Relaxed structures: Ni3CdC

In Ni3CdC, one Cd atom in 8 was replaced by Al or Ga. All runs used one cell of 40 atoms, in which the atoms and the lattice relaxed.

Al substituting for Cd in Ni3CdC (Pm-3m), 1 in 8, relaxed in PBEsol (VASP):
{"group": "Pm-3m", "cell": {"a": 7.602}, "sites": [["Al", "1a", 0, 0, 0], ["C", "8g", 0.2502, 0.2502, 0.2502], ["Cd", "1b", 0.5, 0.5, 0.5], ["Cd", "3c", 0, 0.5, 0.5], ["Cd", "3d", 0, 0, 0.5], ["Ni", "12i", 0, 0.2387, 0.2387], ["Ni", "12j", 0.2511, 0.2511, 0.5]]}

Ga substituting for Cd in Ni3CdC (Pm-3m), 1 in 8, relaxed in PBEsol (VASP):
{"group": "Pm-3m", "cell": {"a": 7.603}, "sites": [["C", "8g", 0.2503, 0.2503, 0.2503], ["Cd", "1b", 0.5, 0.5, 0.5], ["Cd", "3c", 0, 0.5, 0.5], ["Cd", "3d", 0, 0, 0.5], ["Ga", "1a", 0, 0, 0], ["Ni", "12i", 0, 0.2392, 0.2392], ["Ni", "12j", 0.2509, 0.2509, 0.5]]}

Ga substituting for Cd in Ni3CdC (Pm-3m), 1 in 8, relaxed in r2SCAN (VASP):
{"group": "Pm-3m", "cell": {"a": 7.641}, "sites": [["C", "8g", 0.2503, 0.2503, 0.2503], ["Cd", "1b", 0.5, 0.5, 0.5], ["Cd", "3c", 0, 0.5, 0.5], ["Cd", "3d", 0, 0, 0.5], ["Ga", "1a", 0, 0, 0], ["Ni", "12i", 0, 0.2384, 0.2384], ["Ni", "12j", 0.2508, 0.2508, 0.5]]}
